Relaxed structures: Au

Biaxial strain was applied to pure Au in the (111) plane. Positive strain is tensile. The atoms and the rest of the lattice relaxed, so that the only stress is the imposed one.

Au (Fm-3m), relaxed in N12 (VASP):
{"group": "Fm-3m", "cell": {"a": 4.111}, "sites": [["Au", "4a", 0, 0, 0]]}

Au (Fm-3m), -3% biaxial strain in the (111) plane, relaxed in r2SCAN (our DFT code):
{"group": "R-3m", "cell": {"a": 2.828, "c": 7.462}, "sites": [["Au", "3a", 0, 0, 0]]}

Au (Fm-3m), -3% biaxial strain in the (111) plane, relaxed in PBEsol (our DFT code):
{"group": "R-3m", "cell": {"a": 2.8, "c": 7.349}, "sites": [["Au", "3a", 0, 0, 0]]}

Au (Fm-3m), -3% biaxial strain in the (111) plane, relaxed in N12 (VASP):
{"group": "R-3m", "cell": {"a": 2.819, "c": 7.384}, "sites": [["Au", "3a", 0, 0, 0]]}

Au (Fm-3m), -3% biaxial strain in the (111) plane, relaxed in LDA (VASP):
{"group": "R-3m", "cell": {"a": 2.78, "c": 7.296}, "sites": [["Au", "3a", 0, 0, 0]]}

Au (Fm-3m), -3% biaxial strain in the (111) plane, relaxed in r2SCAN+rVV10 (VASP):
{"group": "R-3m", "cell": {"a": 2.819, "c": 7.425}, "sites": [["Au", "3a", 0, 0, 0]]}

Au (Fm-3m), -3% biaxial strain in the (111) plane, relaxed in HSE06 (our DFT code):
{"group": "R-3m", "cell": {"a": 2.83, "c": 7.425}, "sites": [["Au", "3a", 0, 0, 0]]}

Au (Fm-3m), -1.5% biaxial strain in the (111) plane, relaxed in PBEsol (our DFT code):
{"group": "R-3m", "cell": {"a": 2.843, "c": 7.221}, "sites": [["Au", "3a", 0, 0, 0]]}

Au (Fm-3m), -1.5% biaxial strain in the (111) plane, relaxed in N12 (VASP):
{"group": "R-3m", "cell": {"a": 2.863, "c": 7.261}, "sites": [["Au", "3a", 0, 0, 0]]}

Au (Fm-3m), -1.5% biaxial strain in the (111) plane, relaxed in r2SCAN+rVV10 (VASP):
{"group": "R-3m", "cell": {"a": 2.863, "c": 7.279}, "sites": [["Au", "3a", 0, 0, 0]]}

Au (Fm-3m), -1.5% biaxial strain in the (111) plane, relaxed in HSE06 (our DFT code):
{"group": "R-3m", "cell": {"a": 2.874, "c": 7.285}, "sites": [["Au", "3a", 0, 0, 0]]}

Au (Fm-3m), +1.5% biaxial strain in the (111) plane, relaxed in PBEsol (our DFT code):
{"group": "R-3m", "cell": {"a": 2.93, "c": 6.932}, "sites": [["Au", "3a", 0, 0, 0]]}

Au (Fm-3m), +1.5% biaxial strain in the (111) plane, relaxed in N12 (VASP):
{"group": "R-3m", "cell": {"a": 2.95, "c": 6.978}, "sites": [["Au", "3a", 0, 0, 0]]}

Au (Fm-3m), +1.5% biaxial strain in the (111) plane, relaxed in r2SCAN+rVV10 (VASP):
{"group": "R-3m", "cell": {"a": 2.95, "c": 6.965}, "sites": [["Au", "3a", 0, 0, 0]]}

Au (Fm-3m), +3% biaxial strain in the (111) plane, relaxed in r2SCAN (our DFT code):
{"group": "R-3m", "cell": {"a": 3.003, "c": 6.863}, "sites": [["Au", "3a", 0, 0, 0]]}

Au (Fm-3m), +3% biaxial strain in the (111) plane, relaxed in PBEsol (our DFT code):
{"group": "R-3m", "cell": {"a": 2.973, "c": 6.813}, "sites": [["Au", "3a", 0, 0, 0]]}

Au (Fm-3m), +3% biaxial strain in the (111) plane, relaxed in N12 (VASP):
{"group": "R-3m", "cell": {"a": 2.994, "c": 6.868}, "sites": [["Au", "3a", 0, 0, 0]]}

Au (Fm-3m), +3% biaxial strain in the (111) plane, relaxed in LDA (VASP):
{"group": "R-3m", "cell": {"a": 2.952, "c": 6.765}, "sites": [["Au", "3a", 0, 0, 0]]}

Au (Fm-3m), +3% biaxial strain in the (111) plane, relaxed in r2SCAN+rVV10 (VASP):
{"group": "R-3m", "cell": {"a": 2.993, "c": 6.848}, "sites": [["Au", "3a", 0, 0, 0]]}

Au (Fm-3m), +3% biaxial strain in the (111) plane, relaxed in HSE06 (our DFT code):
{"group": "R-3m", "cell": {"a": 3.005, "c": 6.874}, "sites": [["Au", "3a", 0, 0, 0]]}

Au (Fm-3m), +3% biaxial strain in the (111) plane, other dimensions held, relaxed in r2SCAN (our DFT code):
{"group": "R-3m", "cell": {"a": 3.003, "c": 7.142}, "sites": [["Au", "3a", 0, 0, 0]]}

Au (Fm-3m), +3% biaxial strain in the (111) plane, other dimensions held, relaxed in PBEsol (our DFT code):
{"group": "R-3m", "cell": {"a": 2.973, "c": 7.07}, "sites": [["Au", "3a", 0, 0, 0]]}

Au (Fm-3m), +3% biaxial strain in the (111) plane, other dimensions held, relaxed in N12 (VASP):
{"group": "R-3m", "cell": {"a": 2.994, "c": 7.12}, "sites": [["Au", "3a", 0, 0, 0]]}

Au (Fm-3m), +3% biaxial strain in the (111) plane, other dimensions held, relaxed in r2SCAN+rVV10 (VASP):
{"group": "R-3m", "cell": {"a": 2.993, "c": 7.119}, "sites": [["Au", "3a", 0, 0, 0]]}

Au (Fm-3m), +3% biaxial strain in the (111) plane, other dimensions held, relaxed in HSE06 (our DFT code):
{"group": "R-3m", "cell": {"a": 3.005, "c": 7.147}, "sites": [["Au", "3a", 0, 0, 0]]}
